Hexagonal TiGaAl from first principles

TiGaAl was built from ScGaAl (P-6m2) by replacing Sc by Ti.

Method
Our DFT code relaxed the cell in r2SCAN, with our DFT code's soft PAW datasets, plane waves to 500 eV, Gaussian smearing of 0.1 eV. A copy was also relaxed with PBEsol (our DFT code).

Computing times, on virtual CPUs of a shared AMD EPYC server
Method | k-points | One run
r2SCAN (our DFT code) | 10×10×12 | 30 s on 1 CPU
r2SCAN (VASP) | 10×10×12 | not given
PBEsol (our DFT code) | 10×10×12 | 18 s on 1 CPU
MS1 (VASP) | 10×10×12 | not given
SCAN (GPAW) | 10×10×12 | not given
HSE06 (our DFT code) | 8×8×10 | 49 s on 2 CPUs
RPA@r2SCAN (VASP) | n/a | not given
PBEsol+DMFT (w2dynamics) | 22×16×16 | not given
One run is the wall time to compute the 3-atom cell from scratch, at fixed geometry with those k-points, plus any analysis of its bands, orbitals and charges, which differs between methods. The RPA's time for a cell covers about twenty starts of its program, on the primitive cell and several k-meshes, which count as one run. DMFT's k-points and times are for primitive cells, which can have fewer atoms, and one run covers its bands and all the iterations of its loop.

A machine-learned potential finds that this structure, once disturbed, distorts and gains at least 26 meV per atom. The plasma energy is the unscreened one, from the bands' slopes on the Fermi surface, which was sampled on a fine grid of its own, and not on the k-mesh. It is not the plasmon's energy, which is shifted by transitions between bands. Among metals that have been measured, Drude fits to optical data mostly come within 10% of such values for simple and noble metals. They are up to about 40% lower for transition metals and their compounds, and lower still for strongly correlated ones. The mean over directions is a root mean square. The product ρλ of resistivity and mean free path follows from the Fermi surface alone, which was sampled on a fine grid of its own, and not on the k-mesh. It assumes one mean free path λ for all electrons, and gives neither ρ nor λ by itself. The smaller it is, the less resistivity a thin film's or wire's surfaces add. As a guide to real films it is rough: among metals that have been measured, fits to resistivity against thickness match it for some, and are larger for most, at times tenfold. The mean over directions is a harmonic one, and can be far from the value in any one direction: here the values in the basal plane and along c differ by a factor of up to 2.2.

Structure
The crystal is hexagonal (P-6m2). Its primitive cell in POSCAR format:
TiGaAl
1.0
4.2705 0 0
-2.1352 3.6983 0
0 0 2.9667
Al Ti Ga
1 1 1
Direct
0.6667 0.3333 0.5
0 0 0
0.3333 0.6667 0.5

Stability
At 0 K, PBEsol finds no imaginary vibration at the zone centre, though the machine-learned potential PET-OMAD-S finds it unstable, with imaginary vibration in a supercell of 48 atoms (down to 52i cm⁻¹). The RPA's numerical error is about 5 meV per atom in a crystal with a clear gap and 15 in one without, or at times three times that, so it doesn't resolve smaller differences. In RPA@r2SCAN (VASP), at the r2SCAN geometry, this crystal's formation energy from the elements is −0.331 eV/atom.

Properties
Property | Method and value
Formation energy (eV/atom) | r2SCAN gives −0.358, PBEsol gives −0.346
Volume per atom (Å³) | r2SCAN gives 15.62, PBEsol gives 15.43
Drude plasma energy (mean over directions), in eV | r2SCAN gives 4.11, PBEsol gives 3.97
Resistivity times mean free path, ρλ (mean over directions), in 10⁻¹⁶ Ω m² | r2SCAN gives 11.8, PBEsol gives 11.4

It has no band gap in r2SCAN, and the states at the Fermi level are mainly Ti d. It has none in HSE06 either. Dynamical mean-field theory (PBEsol+DMFT in w2dynamics; U = 3.7 eV and J = 0.57 eV on Ti d) describes the paramagnet at 600 K. Such results depend on U and J. The paramagnet is a Fermi liquid. It has a mass enhancement of 1.3 and no large unscreened d moment.